Relaxed structures: Li2CoSnS4

In Li2CoSnS4, one Co atom in 4 was replaced by Fe, Sb or Bi. All runs used one cell of 32 atoms, in which the atoms and the lattice relaxed.

Li2CoSnS4 (Pc), spin-polarized, relaxed in HSE06:
{"group": "Pc", "cell": {"a": 6.383, "b": 6.74, "c": 10.213, "beta": 128.68}, "sites": [["Co", "2a", 0.4911, 0.1726, 0.4986], ["Li", "2a", 0.2419, 0.3374, 0.7472], ["Li", "2a", 0.9889, 0.1646, 0.9948], ["S", "2a", 0.1186, 0.1739, 0.4934], ["S", "2a", 0.3663, 0.3188, 0.2526], ["S", "2a", 0.6103, 0.1553, 0.9998], ["S", "2a", 0.8493, 0.3345, 0.7385], ["Sn", "2a", 0.7356, 0.328, 0.2452]]}

Li2CoSnS4 (Pc), spin-polarized, relaxed in PBEsol:
{"group": "Pc", "cell": {"a": 6.3, "b": 6.652, "c": 10.068, "beta": 128.72}, "sites": [["Co", "2a", 0.5077, 0.1718, 0.9999], ["Li", "2a", 0.2525, 0.3363, 0.2481], ["Li", "2a", 0.9997, 0.1604, 0.4943], ["S", "2a", 0.1555, 0.3144, 0.7592], ["S", "2a", 0.3868, 0.1433, 0.4956], ["S", "2a", 0.621, 0.3257, 0.2318], ["S", "2a", 0.8594, 0.1747, 0.9968], ["Sn", "2a", 0.7554, 0.328, 0.7444]]}

Fe substituting for Co in Li2CoSnS4 (Pc), 1 in 4, spin-polarized, relaxed in HSE06:
32
Lattice="6.3894 6.7573 0.0102 -6.3941 6.7618 0.0018 -6.3883 0.0093 7.9635" pbc="T T T"
S 0.803 1.156 0.046
S -2.482 5.718 0.01
S 3.899 5.712 0.008
Co -3.245 7.927 0.015
Co 3.145 7.924 0.022
Li -0.045 12.396 0.037
Li -0.037 5.648 0.052
S 0.801 7.931 0.07
S -2.468 2.154 1.971
Sn -0.061 2.198 2.022
Li -3.236 4.478 2.009
S -2.467 8.917 1.976
Sn -0.063 8.991 2.037
Li -3.225 11.234 2.023
S -5.689 4.509 2.075
S 0.718 4.468 2.069
Li -3.232 1.119 4.033
Co -6.443 5.597 3.993
S -2.419 5.59 4.029
Fe -0.044 5.608 3.987
S -5.691 7.807 3.988
Li -3.242 7.882 4.032
S 0.699 7.858 4.014
S -2.4 12.349 4.049
Li -6.425 2.308 6.014
S -5.67 4.62 5.962
Sn -3.265 4.558 6.018
Li -6.427 9.038 6.006
S -5.65 11.345 5.958
Sn -3.248 11.307 6.034
S -8.883 9.045 6.071
S -2.482 9.028 6.078

Fe substituting for Co in Li2CoSnS4 (Pc), 1 in 4, spin-polarized, relaxed in PBEsol:
32
Lattice="6.3179 6.6723 0.0053 -6.3036 6.6587 0.004 -6.3117 -0.0013 7.8631" pbc="T T T"
S 0.877 1.151 0.019
Li -0.033 5.606 0.045
S -2.458 5.708 0.047
S 3.852 5.715 0.042
Co -3.191 7.805 0.014
S 0.884 7.825 0.04
Co 3.118 7.812 0.006
Li -0.023 12.257 0.039
S -2.496 2.09 1.89
S -2.489 8.761 1.902
Sn -0.066 2.172 1.999
Li -3.195 4.411 1.969
Sn -0.061 8.87 2.002
Li -3.168 11.091 1.992
S -5.617 4.501 2.108
S 0.703 4.484 2.085
Co -6.357 5.518 3.937
Fe -0.044 5.538 3.933
Li -3.183 1.077 3.982
S -2.305 5.471 3.954
S -5.614 7.612 3.965
Li -3.181 7.727 3.978
S 0.691 7.686 3.991
S -2.274 12.171 3.969
S -5.663 4.58 5.836
S -5.629 11.209 5.822
Li -6.34 2.265 5.938
Li -6.334 8.883 5.921
Sn -3.235 4.48 5.965
S -2.442 8.827 6.048
Sn -3.191 11.14 5.957
S -8.764 8.836 6.054

Fe substituting for Co in Li2CoSnS4 (Pc), 1 in 4, spin-polarized, relaxed in r2SCAN:
32
Lattice="6.3787 6.7284 0.0118 -6.3782 6.7279 0.0027 -6.3745 0.0083 7.9354" pbc="T T T"
S 0.838 1.157 0.039
S -2.48 5.722 0.022
S 3.89 5.719 0.021
Co -3.235 7.888 0.016
Co 3.141 7.887 0.022
Li -0.04 12.351 0.035
Li -0.036 5.639 0.051
S 0.837 7.901 0.064
S -2.482 2.13 1.941
S -2.48 8.863 1.949
Sn -0.065 2.187 2.017
Li -3.23 4.463 1.998
Sn -0.064 8.952 2.031
Li -3.216 11.192 2.016
S -5.68 4.512 2.093
S 0.71 4.475 2.085
Li -3.22 1.1 4.02
S -2.372 5.547 4.007
Co -6.428 5.57 3.979
Fe -0.043 5.589 3.97
S -5.679 7.736 3.985
Li -3.229 7.827 4.019
S 0.696 7.795 4.014
S -2.354 12.283 4.028
S -5.679 4.611 5.92
S -5.655 11.305 5.904
Li -6.413 2.291 5.996
Sn -3.262 4.536 6.005
Li -6.412 8.985 5.983
Sn -3.238 11.253 6.018
S -8.865 8.975 6.077
S -2.477 8.958 6.083

Sb substituting for Co in Li2CoSnS4 (Pc), 1 in 4, spin-polarized, relaxed in HSE06:
32
Lattice="6.5869 6.9154 0.0119 -6.4822 6.8181 0.1292 -6.6122 0.0353 7.9428" pbc="T T T"
S 0.926 1.068 0.053
Li 0.054 5.804 0.093
S 3.96 5.802 0.08
S 0.931 8.148 0.146
Co 3.297 8.052 0.061
S -2.359 5.815 0.238
Co -3.177 7.973 0.248
S 0.954 4.33 1.935
Sn -0.029 2.132 1.968
S -2.436 2.199 1.956
Li -3.4 4.503 2.004
S -5.863 4.629 2.061
Sn 0.062 9.25 2.097
S -2.339 9.004 2.171
Li -3.07 11.331 2.238
Sb -0.308 5.951 3.612
Li -3.129 1.149 4.058
S -2.874 5.638 4.112
Co -6.576 5.656 4.068
S -5.844 7.891 4.138
S 0.988 8.253 4.098
Li -3.391 8.043 4.19
S -2.315 12.559 4.177
S -5.984 11.696 5.751
Li -6.638 9.282 6.042
Li -6.619 2.335 6.101
S -5.899 4.645 6.064
S -2.457 9.128 6.137
Sn -3.503 4.575 6.164
Sn -3.259 11.503 6.19
S -9.074 9.175 6.294
Li -6.698 12.672 7.932

Sb substituting for Co in Li2CoSnS4 (Pc), 1 in 4, spin-polarized, relaxed in PBEsol:
32
Lattice="6.4062 6.9043 -0.0167 -6.2732 6.7773 0.2277 -6.4929 0.0613 7.9277" pbc="T T T"
S 0.943 1.106 0.001
Li -0.005 5.795 0.094
S 3.893 5.867 0.061
Co 3.198 7.965 0.082
S -2.447 5.826 0.2
Co -3.083 7.937 0.306
S 0.981 8.036 0.264
Sn -0.078 2.131 1.931
S -2.498 2.203 1.886
S 0.923 4.352 1.886
Li -3.313 4.492 2.041
S -5.728 4.687 2.215
S -2.355 8.88 2.188
Sn 0.062 9.25 2.157
Li -2.939 11.241 2.2
Sb -0.156 5.99 3.637
Li -3.015 1.24 4.065
S -2.659 5.584 4.127
Co -6.456 5.678 4.085
S -2.277 12.575 4.092
S -5.722 7.779 4.204
Li -3.314 7.936 4.213
S 0.974 8.338 4.239
S -5.669 11.591 5.937
S -5.883 4.708 6.005
Li -6.584 2.404 6.138
Sn -3.131 11.509 6.105
Sn -3.458 4.546 6.189
S -2.607 9.106 6.222
Li -6.362 9.169 6.151
S -8.791 9.088 6.459
Li -6.466 12.69 8.025

Sb substituting for Co in Li2CoSnS4 (Pc), 1 in 4, spin-polarized, relaxed in r2SCAN:
32
Lattice="6.4763 6.9681 -0.0131 -6.3607 6.8574 0.187 -6.5449 0.0484 7.9841" pbc="T T T"
S 0.901 1.112 0.021
S 3.937 5.857 0.044
Li -0.015 5.837 0.098
Co 3.227 8.021 0.067
S -2.471 5.885 0.157
Co -3.129 8.053 0.292
S 0.921 8.132 0.252
S -2.48 2.217 1.929
S 0.893 4.347 1.92
Sn -0.078 2.123 1.962
Li -3.322 4.526 2.011
S -5.763 4.676 2.159
S -2.355 9.037 2.204
Sn 0.057 9.33 2.156
Li -3.03 11.38 2.193
Sb -0.165 6.006 3.686
Li -3.086 1.243 4.085
Co -6.507 5.718 4.092
S -2.699 5.653 4.139
S -2.32 12.71 4.086
S -5.762 7.896 4.189
Li -3.331 8.056 4.227
S 0.949 8.417 4.227
S -5.736 11.724 5.926
S -5.871 4.739 6.066
Sn -3.16 11.623 6.109
Li -6.635 2.422 6.183
Sn -3.459 4.595 6.192
S -2.606 9.214 6.243
Li -6.459 9.264 6.164
S -8.906 9.23 6.412
Li -6.536 12.79 8.057

Bi substituting for Co in Li2CoSnS4 (Pc), 1 in 4, spin-polarized, relaxed in HSE06:
32
Lattice="6.5722 6.9414 0.0228 -6.476 6.8542 0.1204 -6.5881 0.0409 7.9663" pbc="T T T"
S 0.918 1.069 0.037
Li 0.043 5.829 0.074
S 3.951 5.821 0.066
Co -3.179 8.028 0.242
S 0.925 8.164 0.172
S -2.356 5.873 0.259
Sn -0.034 2.14 1.949
S -2.439 2.215 1.94
S 0.955 4.332 1.878
Li -3.401 4.528 2
S -5.862 4.667 2.061
Sn 0.057 9.314 2.096
S -2.341 9.048 2.174
Li -3.068 11.382 2.227
Bi -0.254 5.937 3.709
Li -3.116 1.173 4.06
Co -6.584 5.699 4.065
S -2.913 5.679 4.107
S -5.857 7.942 4.121
S 0.989 8.358 4.106
Li -3.406 8.092 4.201
S -2.339 12.623 4.184
S -5.874 11.653 5.922
Li -6.601 2.369 6.115
S -5.895 4.691 6.063
Li -6.611 9.29 6.091
Sn -3.497 4.607 6.171
S -2.448 9.148 6.15
Sn -3.215 11.546 6.234
S -9.063 9.24 6.299
Co -3.296 8.116 8.024
Li -6.666 12.725 7.986

Bi substituting for Co in Li2CoSnS4 (Pc), 1 in 4, spin-polarized, relaxed in PBEsol:
32
Lattice="6.2228 6.8679 0.0589 -6.2512 6.895 0.0652 -6.2426 0.0869 7.9431" pbc="T T T"
S -2.449 5.958 0.123
Co 3.067 7.978 0.085
Co -3.149 8.06 0.107
S 0.863 8.038 0.232
Li -0.09 12.69 0.172
S 0.807 4.39 1.752
Sn -0.094 2.141 1.902
S -2.508 2.229 1.856
Li -3.207 4.584 2.008
S -2.513 9.028 2.017
Sn -0.096 9.312 2.061
Li -3.038 11.389 2.051
S -5.655 4.78 2.167
Li -3.01 1.26 4.035
S -2.412 5.707 4.048
Co -6.447 5.797 3.981
Bi 0.239 5.787 4.009
S -5.663 7.886 4.001
Li -3.218 8.039 4.122
S -2.492 12.602 4.14
S 0.791 8.444 4.158
S -5.697 4.88 5.878
Li -6.316 2.545 6.102
Sn -3.267 4.643 6.108
Li -6.266 9.062 6.105
S -2.48 9.113 6.222
S -8.701 9.233 6.235
Sn -3.075 11.483 6.246
S -5.549 11.372 6.332
S -5.377 1.204 7.886
Li -6.306 5.917 7.958
S -2.481 5.973 7.985

Bi substituting for Co in Li2CoSnS4 (Pc), 1 in 4, spin-polarized, relaxed in r2SCAN:
32
Lattice="6.3974 6.9385 0.0259 -6.3676 6.9119 0.0923 -6.426 0.0568 8.0039" pbc="T T T"
S -2.478 5.946 0.114
Li -0.055 5.854 0.05
Co 3.166 8.015 0.061
Co -3.171 8.112 0.191
S 0.864 8.117 0.234
S 0.848 4.368 1.822
Sn -0.089 2.132 1.926
S -2.491 2.229 1.902
Li -3.296 4.569 1.984
S -5.75 4.735 2.126
S -2.433 9.094 2.12
Sn -0.026 9.36 2.095
Li -3.083 11.438 2.104
Bi 0.035 5.873 3.937
Co -6.519 5.779 4.038
Li -3.076 1.258 4.069
S -2.633 5.709 4.098
S -5.765 7.96 4.065
S -2.433 12.707 4.109
Li -3.319 8.104 4.179
S 0.878 8.487 4.171
S -5.798 4.821 6.005
Li -6.512 2.479 6.162
Sn -3.385 4.629 6.157
Li -6.427 9.188 6.157
S -2.539 9.189 6.237
S -5.612 11.537 6.201
Sn -3.097 11.583 6.19
S -8.887 9.293 6.294
S -5.552 1.175 7.985
S -2.546 5.909 8.023
Li -6.472 12.812 8.11
